Computed properties of TiNi2CuAl2 (Amm2)

The starting structure is that of NiAl (Pm-3m), with 1/3 of the Ni replaced by Cu and 1/3 of the Al replaced by Ti in one ordered arrangement.

Structure relaxed by r2SCAN in our DFT code. Also run on that structure: the hybrid HSE06 (our DFT code). Relaxed separately: PBEsol (our DFT code) and the machine-learned potential MACE-MPA-0.

Computing times, on virtual CPUs of a shared AMD EPYC server
Method | k-points | One run
r2SCAN (our DFT code) | 14×10×10 | 2.4 min on 1 CPU
r2SCAN (VASP) | 14×10×10 | not given
PBEsol (our DFT code) | 14×10×10 | 86 s on 1 CPU
MVS (VASP) | 14×10×10 | not given
r2SCAN+rVV10 (our DFT code) | 14×10×10 | 2.4 min on 2 CPUs
HSE06 (our DFT code) | 13×10×10 | 68 s on 12 CPUs
HISS (our DFT code) | 13×10×10 | 79 s on 12 CPUs
MACE-MPA-0 | n/a | under 1 s on 1 CPU
One run is the wall time to compute the 6-atom cell from scratch, at fixed geometry with those k-points, plus any analysis of its bands, orbitals and charges, which differs between methods.

The properties listed below are for a state with no moment on Ni. HSE06 tends to make a metal's bands too wide and its moments too large, so a GGA is often nearer to measurement. The density of states is a broadened average over interpolated bands, and can be 20% or more from the value at the Fermi level itself.

The crystal is orthorhombic (Amm2). Its primitive cell in extended XYZ format, in Å:
6
Lattice="2.7803 0 0 0 2.1107 6.4639 0 -2.1107 6.4639" pbc="T T T"
Al 1.39 0 2.201
Al 1.39 0 6.38
Ti 1.39 0 10.823
Ni 0 0 0.114
Ni 0 0 4.287
Cu 0 0 8.514

Property | r2SCAN | HSE06 | PBEsol | MACE-MPA-0
Formation energy (eV/atom) | −0.427 | n/a | −0.431 | −0.426
Volume per atom (Å³) | 12.64 | n/a | 12.54 | 12.90
Bulk modulus (GPa) | n/a | n/a | 160 | 145
Density of states at E_F (states/eV per atom) | 0.67 | 0.47 | 0.67 | n/a
Shear modulus (GPa) | n/a | n/a | 60 | 32
Debye temperature from elasticity (K) | n/a | n/a | 445 | 330
Highest phonon at Γ (cm⁻¹) | n/a | n/a | 316 | 304

It has no band gap in r2SCAN, and the states at the Fermi level are mainly Ti d and Ni d. It has none in HSE06 or HISS either. The force field EAM disagrees on the volume per atom, giving 14.13 Å³.

At 0 K, PBEsol finds no imaginary vibration at the zone centre.